Relaxed structures: TiNiSnS3

In a sheet of TiNiSnS3, one Sn atom in 6 was replaced by As or Bi. All runs used one cell of 36 atoms, in which the atoms and the in-plane lattice relaxed.

A sheet of TiNiSnS3, relaxed in r2SCAN:
36
Lattice="10.482 0 0 0 9.6445 0 0 0 19.2468" pbc="T T F"
Sn 2.62 6.583 6.773
Sn 6.114 6.583 6.773
Sn 9.608 6.583 6.773
S 2.62 2.406 7.721
S 6.114 2.406 7.721
S 9.608 2.406 7.721
S 0.873 5.448 8.477
S 4.367 5.448 8.477
S 7.861 5.448 8.477
S 2.62 8.489 8.526
S 6.114 8.489 8.526
S 9.608 8.489 8.526
Ti 0.873 2.968 9.171
Ti 4.367 2.968 9.171
Ti 7.861 2.968 9.171
Ni 2.62 0.949 9.383
Ni 6.114 0.949 9.383
Ni 9.608 0.949 9.383
Ni 0.873 8.695 9.863
Ni 4.367 8.695 9.863
Ni 7.861 8.695 9.863
Ti 2.62 6.676 10.076
Ti 6.114 6.676 10.076
Ti 9.608 6.676 10.076
S 0.873 1.155 10.721
S 4.367 1.155 10.721
S 7.861 1.155 10.721
S 2.62 4.197 10.77
S 6.114 4.197 10.77
S 9.608 4.197 10.77
S 0.873 7.238 11.526
S 4.367 7.238 11.526
S 7.861 7.238 11.526
Sn 0.873 3.062 12.474
Sn 4.367 3.062 12.474
Sn 7.861 3.062 12.474

A sheet of TiNiSnS3, relaxed in PBEsol:
36
Lattice="10.3135 0 0 0 9.567 0 0 0 19.2468" pbc="T T F"
Sn 2.578 6.518 6.776
Sn 6.016 6.518 6.776
Sn 9.454 6.518 6.776
S 2.578 2.397 7.737
S 6.016 2.397 7.737
S 9.454 2.397 7.737
S 0.859 5.388 8.51
S 4.297 5.388 8.51
S 7.735 5.388 8.51
S 2.578 8.44 8.5
S 6.016 8.44 8.5
S 9.454 8.44 8.5
Ti 0.859 2.947 9.208
Ti 4.297 2.947 9.208
Ti 7.735 2.947 9.208
Ni 2.578 0.938 9.388
Ni 6.016 0.938 9.388
Ni 9.454 0.938 9.388
Ni 0.859 8.629 9.859
Ni 4.297 8.629 9.859
Ni 7.735 8.629 9.859
Ti 2.578 6.62 10.038
Ti 6.016 6.62 10.038
Ti 9.454 6.62 10.038
S 0.859 1.126 10.747
S 4.297 1.126 10.747
S 7.735 1.126 10.747
S 2.578 4.179 10.737
S 6.016 4.179 10.737
S 9.454 4.179 10.737
S 0.859 7.17 11.51
S 4.297 7.17 11.51
S 7.735 7.17 11.51
Sn 0.859 3.049 12.471
Sn 4.297 3.049 12.471
Sn 7.735 3.049 12.471

A sheet of TiNiSnS3, relaxed in r2SCAN+rVV10:
36
Lattice="10.4222 0 0 0 9.5957 0 0 0 19.2468" pbc="T T F"
Sn 2.606 6.546 6.767
Sn 6.08 6.546 6.767
Sn 9.554 6.546 6.767
S 2.606 2.395 7.72
S 6.08 2.395 7.72
S 9.554 2.395 7.72
S 0.869 5.418 8.48
S 4.343 5.418 8.48
S 7.817 5.418 8.48
S 2.606 8.452 8.513
S 6.08 8.452 8.513
S 9.554 8.452 8.513
Ti 0.869 2.955 9.181
Ti 4.343 2.955 9.181
Ti 7.817 2.955 9.181
Ni 2.606 0.943 9.386
Ni 6.08 0.943 9.386
Ni 9.554 0.943 9.386
Ni 0.869 8.652 9.861
Ni 4.343 8.652 9.861
Ni 7.817 8.652 9.861
Ti 2.606 6.641 10.066
Ti 6.08 6.641 10.066
Ti 9.554 6.641 10.066
S 0.869 1.144 10.734
S 4.343 1.144 10.734
S 7.817 1.144 10.734
S 2.606 4.178 10.767
S 6.08 4.178 10.767
S 9.554 4.178 10.767
S 0.869 7.201 11.527
S 4.343 7.201 11.527
S 7.817 7.201 11.527
Sn 0.869 3.049 12.48
Sn 4.343 3.049 12.48
Sn 7.817 3.049 12.48

As substituting for Sn in a sheet of TiNiSnS3, 1 in 6, relaxed in r2SCAN:
36
Lattice="10.5743 0 0 0 9.5969 0 0 0 19.2468" pbc="T T F"
Sn 2.656 6.525 6.724
Sn 9.68 6.525 6.724
Sn 6.168 6.643 6.798
S 2.704 2.472 7.717
S 9.633 2.472 7.717
S 6.168 2.33 7.852
S 0.881 5.51 8.325
S 4.407 5.509 8.306
S 7.93 5.509 8.306
S 2.672 8.472 8.476
S 9.665 8.472 8.476
S 6.168 8.507 8.618
Ti 0.881 3.039 9.069
Ni 2.667 0.967 9.346
Ni 9.67 0.967 9.346
Ti 4.445 3.028 9.271
Ti 7.891 3.028 9.271
Ni 6.168 0.969 9.641
Ni 0.881 8.742 9.738
Ni 4.379 8.74 9.852
Ni 7.957 8.74 9.852
Ti 6.168 6.65 10.127
Ti 2.639 6.69 10.055
Ti 9.698 6.69 10.055
S 0.881 1.211 10.553
S 2.595 4.229 10.6
S 6.168 4.247 10.633
S 9.741 4.229 10.6
S 4.301 1.242 10.815
S 8.036 1.242 10.815
S 0.881 7.308 11.446
S 4.381 7.237 11.497
S 7.956 7.237 11.497
Sn 3.206 2.948 12.744
Sn 9.131 2.948 12.744
As 0.881 1.472 12.833

As substituting for Sn in a sheet of TiNiSnS3, 1 in 6, relaxed in PBEsol:
36
Lattice="10.389 0 0 0 9.514 0 0 0 19.2468" pbc="T T F"
Sn 2.62 6.439 6.75
Sn 9.501 6.439 6.75
Sn 6.06 6.561 6.82
S 2.668 2.476 7.704
S 9.452 2.476 7.704
S 6.06 2.339 7.841
S 0.866 5.448 8.402
S 4.336 5.437 8.402
S 7.784 5.437 8.402
S 2.63 8.418 8.444
S 9.49 8.418 8.444
S 6.06 8.464 8.58
Ti 0.866 3.015 9.072
Ni 2.628 0.971 9.318
Ni 9.493 0.971 9.318
Ti 4.365 3.01 9.288
Ti 7.755 3.01 9.288
Ni 6.06 0.97 9.603
Ni 0.866 8.674 9.731
Ni 4.304 8.658 9.857
Ni 7.816 8.658 9.857
Ti 2.588 6.633 10.025
Ti 9.532 6.633 10.025
Ti 6.06 6.597 10.086
S 0.866 1.204 10.554
S 2.534 4.198 10.597
S 9.587 4.198 10.597
S 6.06 4.205 10.667
S 4.229 1.21 10.816
S 7.892 1.21 10.816
S 0.866 7.267 11.444
S 4.303 7.168 11.494
S 7.817 7.168 11.494
Sn 3.198 2.916 12.714
Sn 8.922 2.916 12.714
As 0.866 1.437 12.829

As substituting for Sn in a sheet of TiNiSnS3, 1 in 6, relaxed in r2SCAN+rVV10:
36
Lattice="10.5109 0 0 0 9.5494 0 0 0 19.2468" pbc="T T F"
Sn 2.645 6.483 6.725
Sn 9.618 6.483 6.725
Sn 6.131 6.607 6.801
S 2.691 2.466 7.708
S 9.572 2.466 7.708
S 6.131 2.325 7.847
S 0.876 5.482 8.337
S 4.384 5.476 8.326
S 7.879 5.476 8.326
S 2.658 8.436 8.46
S 9.605 8.436 8.46
S 6.131 8.472 8.609
Ti 0.876 3.028 9.068
Ni 2.654 0.967 9.338
Ni 9.609 0.967 9.338
Ti 4.417 3.018 9.276
Ti 7.845 3.018 9.276
Ni 6.131 0.968 9.635
Ni 0.876 8.7 9.731
Ni 4.352 8.695 9.853
Ni 7.911 8.695 9.853
Ti 2.622 6.657 10.047
Ti 9.641 6.657 10.047
Ti 6.131 6.614 10.122
S 0.876 1.206 10.551
S 2.574 4.209 10.607
S 9.688 4.209 10.607
S 6.131 4.219 10.657
S 4.275 1.23 10.821
S 7.988 1.23 10.821
S 0.876 7.281 11.447
S 4.353 7.202 11.502
S 7.909 7.202 11.502
Sn 3.201 2.93 12.742
Sn 9.061 2.93 12.742
As 0.876 1.45 12.827

Bi substituting for Sn in a sheet of TiNiSnS3, 1 in 6, relaxed in r2SCAN:
36
Lattice="10.5733 0 0 0 9.5973 0 0 0 19.2468" pbc="T T F"
Sn 2.651 6.512 6.72
Sn 9.684 6.512 6.72
Sn 6.168 6.643 6.782
S 2.693 2.472 7.717
S 9.642 2.472 7.717
S 6.168 2.329 7.83
S 0.881 5.498 8.336
S 4.412 5.505 8.296
S 7.924 5.505 8.296
S 2.675 8.468 8.461
S 9.661 8.468 8.461
S 6.168 8.502 8.607
Ti 0.881 3.023 9.097
Ti 4.443 3.024 9.249
Ti 7.892 3.024 9.249
Ni 2.67 0.962 9.339
Ni 9.666 0.962 9.339
Ni 6.168 0.967 9.621
Ni 0.881 8.73 9.716
Ni 4.38 8.733 9.843
Ni 7.955 8.733 9.843
Ti 2.639 6.686 10.044
Ti 9.696 6.686 10.044
Ti 6.168 6.646 10.116
S 0.881 1.185 10.558
S 2.605 4.23 10.604
S 6.168 4.242 10.622
S 9.73 4.23 10.604
S 4.31 1.239 10.802
S 8.025 1.239 10.802
S 0.881 7.309 11.437
S 4.381 7.232 11.489
S 7.954 7.232 11.489
Sn 3.453 3.06 12.719
Sn 8.882 3.06 12.719
Bi 0.881 1.435 13.154

Bi substituting for Sn in a sheet of TiNiSnS3, 1 in 6, relaxed in PBEsol:
36
Lattice="10.377 0 0 0 9.5171 0 0 0 19.2468" pbc="T T F"
Sn 2.616 6.43 6.749
Sn 9.49 6.43 6.749
Sn 6.053 6.565 6.803
S 2.656 2.473 7.702
S 9.45 2.473 7.702
S 6.053 2.343 7.82
S 0.865 5.437 8.411
S 4.339 5.432 8.396
S 7.767 5.432 8.396
S 2.631 8.415 8.433
S 9.475 8.415 8.433
S 6.053 8.455 8.573
Ti 0.865 2.999 9.095
Ni 2.629 0.964 9.309
Ni 9.478 0.964 9.309
Ti 4.358 3.004 9.27
Ti 7.749 3.004 9.27
Ni 6.053 0.966 9.577
Ni 0.865 8.664 9.715
Ni 4.301 8.649 9.856
Ni 7.805 8.649 9.856
Ti 2.585 6.629 10.016
Ti 9.521 6.629 10.016
Ti 6.053 6.59 10.079
S 0.865 1.179 10.555
S 2.539 4.202 10.597
S 9.568 4.202 10.597
S 6.053 4.194 10.676
S 4.235 1.199 10.805
S 7.872 1.199 10.805
S 0.865 7.271 11.44
S 4.298 7.16 11.492
S 7.808 7.16 11.492
Sn 3.48 3.041 12.662
Sn 8.626 3.041 12.662
Bi 0.865 1.449 13.125

Bi substituting for Sn in a sheet of TiNiSnS3, 1 in 6, relaxed in r2SCAN+rVV10:
36
Lattice="10.5088 0 0 0 9.5495 0 0 0 19.2468" pbc="T T F"
Sn 2.64 6.469 6.722
Sn 9.62 6.469 6.722
Sn 6.13 6.605 6.785
S 2.68 2.466 7.707
S 9.58 2.466 7.707
S 6.13 2.324 7.825
S 0.876 5.471 8.349
S 4.388 5.471 8.319
S 7.873 5.471 8.319
S 2.661 8.431 8.446
S 9.6 8.431 8.446
S 6.13 8.466 8.596
Ti 0.876 3.013 9.095
Ni 2.657 0.962 9.33
Ni 9.604 0.962 9.33
Ti 4.414 3.013 9.254
Ti 7.846 3.013 9.254
Ni 6.13 0.966 9.615
Ni 0.876 8.688 9.71
Ni 4.353 8.688 9.845
Ni 7.907 8.688 9.845
Ti 2.622 6.653 10.037
Ti 9.638 6.653 10.037
Ti 6.13 6.612 10.111
S 0.876 1.181 10.555
S 2.583 4.209 10.611
S 6.13 4.215 10.646
S 9.677 4.209 10.611
S 4.284 1.226 10.808
S 7.976 1.226 10.808
S 0.876 7.283 11.439
S 4.354 7.198 11.495
S 7.906 7.198 11.495
Sn 3.452 3.041 12.712
Sn 8.808 3.041 12.712
Bi 0.876 1.416 13.141
